Li4Ag2BiSb (P-4m2)

This crystal was derived from Li2AuBi (F-43m) by replacing Au by Ag, then making a 1 + 1 superlattice of Bi and Sb (001) planes.

Method
The geometry is from r2SCAN (our DFT code, 500 eV cutoff) under symmetry constraints. Values from PBEsol (VASP) and the machine-learned potential PET-OMat-S follow a separate relaxation.

Computing times, on virtual CPUs of a shared Intel Xeon (Granite Rapids) server
Method | k-points | One run
r2SCAN (our DFT code) | 6×6×4 | 81 s on 1 CPU
r2SCAN (VASP) | 6×6×4 | not given
PBEsol (VASP) | 6×6×4 | not given
revTPSS (VASP) | 6×6×4 | not given
PET-OMat-S | n/a | under 1 s on 1 CPU
One run is the wall time to compute the 8-atom cell from scratch, at fixed geometry with those k-points, plus any analysis of its bands, orbitals and charges, which differs between methods.

A machine-learned potential finds that this structure, once disturbed, distorts and gains at least 10 meV per atom.

Structure
Tetragonal, P-4m2 (No. 115), with a = 4.743 Å, c = 6.695 Å
Li 2g (0, 1/2, 0.245), 1b (1/2, 1/2, 0), 1d (0, 0, 1/2)
Ag 2g (1/2, 0, 0.239)
Sb 1a (0, 0, 0)
Bi 1c (1/2, 1/2, 1/2)

Properties
Property | r2SCAN | PBEsol | PET-OMat-S
Formation energy (eV/atom) | −0.445 | −0.423 | −0.400
Volume per atom (Å³) | 18.83 | 18.25 | 19.23
Bulk modulus (GPa) | n/a | n/a | 42

It has no band gap in r2SCAN.

Stability
At 0 K, PBEsol finds a vibration that is very soft or unstable.